Monoclinic TaNb2Ru6Pt3 from first principles

TaNb2Ru6Pt3 was modelled from NbRu2Pt (P4/mmm) by replacing 33.3% of the Nb by Ta in an ordered pattern.

How was it computed?
r2SCAN: meta-GGA DFT, gave the structure
HSE06: hybrid DFT, relaxed for itself
PBEsol: plane-wave DFT, relaxed for itself

Computing times, on virtual CPUs of a shared AMD EPYC server
Method | k-points | One run
r2SCAN | 6×6×5 | 88 s on 1 CPU
PBEsol | 6×6×5 | 63 s on 1 CPU
r2SCAN+SOC | 6×6×5 | 93 s on 4 CPUs
HSE03 | 6×6×5 | 65 s on 8 CPUs
HSE06 | 6×6×5 | 64 s on 8 CPUs
One run is the wall time to compute the 12-atom cell from scratch, at fixed geometry with those k-points, plus any analysis of its bands, orbitals and charges, which differs between methods.

HSE06 tends to make a metal's bands too wide and its moments too large, so a GGA is often nearer to measurement. The density of states is a broadened average over interpolated bands, and can be 20% or more from the value at the Fermi level itself.

Where are the atoms?
The crystal is monoclinic (C2/m). Its primitive cell in POSCAR format:
TaNb2Ru6Pt3
1.0
3.9191 3.8405 0.0014
-0.0014 3.8405 -3.9191
-3.9206 3.8434 3.9206
Ta Nb Ru Pt
1 2 6 3
Direct
0 0 0
0.3333 0.3333 0.334
0.6667 0.6667 0.666
0 0.5 0
0.3335 0.8335 0.3333
0.6665 0.1665 0.6667
0.5 0 0
0.8335 0.3335 0.3333
0.1665 0.6665 0.6667
0.1663 0.1663 0.6672
0.5 0.5 0
0.8337 0.8337 0.3328

What does the calculation predict?
Formation energy (eV/atom): r2SCAN gives −0.465, HSE06 gives −0.566, PBEsol gives −0.430
Volume per atom (Å³): r2SCAN gives 14.76, HSE06 gives 14.54, PBEsol gives 14.53
Bulk modulus (GPa): PBEsol gives 304
Density of states within 0.4 eV of E_F (states/eV per atom): r2SCAN gives 0.68, HSE06 gives 0.47, PBEsol gives 0.73
Shear modulus (GPa): PBEsol gives 176
Debye temperature from elasticity (K): PBEsol gives 466

It has no band gap in r2SCAN, and the states at the Fermi level are mainly Ru d. It has none in HSE03 or HSE06 either.

What is known of its stability?
At 0 K, r2SCAN finds no imaginary vibration at the zone centre.